Relaxed structures: CdTlN3O6

In CdTlN3O6, every N atom was replaced by P or As. Each began in the structure of CdTlN3O6, and the atoms and the lattice relaxed within its symmetry.

CdTlN3O6 (R3), relaxed in r2SCAN:
{"group": "R3", "cell": {"a": 7.614, "c": 9.151}, "sites": [["Cd", "3a", 0, 0, 0.4836], ["N", "9b", 0.1699, 0.7814, 0.3279], ["O", "9b", 0.0013, 0.7671, 0.3023], ["O", "9b", 0.1119, 0.3764, 0.4344], ["Tl", "3a", 0, 0, 0.0079]]}

CdTlP3O6 (R3), relaxed in PBEsol:
{"group": "R3", "cell": {"a": 9.351, "c": 7.382}, "sites": [["Cd", "3a", 0, 0, 0.5317], ["O", "9b", 0.017, 0.315, 0.7996], ["O", "9b", 0.0775, 0.8592, 0.2908], ["P", "9b", 0.1167, 0.3677, 0.282], ["Tl", "3a", 0, 0, 0.0364]]}

CdTlAs3O6 (R3), relaxed in PBEsol:
{"group": "R3", "cell": {"a": 9.818, "c": 7.665}, "sites": [["As", "9b", 0.1276, 0.3803, 0.2886], ["Cd", "3a", 0, 0, 0.4565], ["O", "9b", 0.0524, 0.3852, 0.501], ["O", "9b", 0.0795, 0.8726, 0.2799], ["Tl", "3a", 0, 0, 0.0203]]}
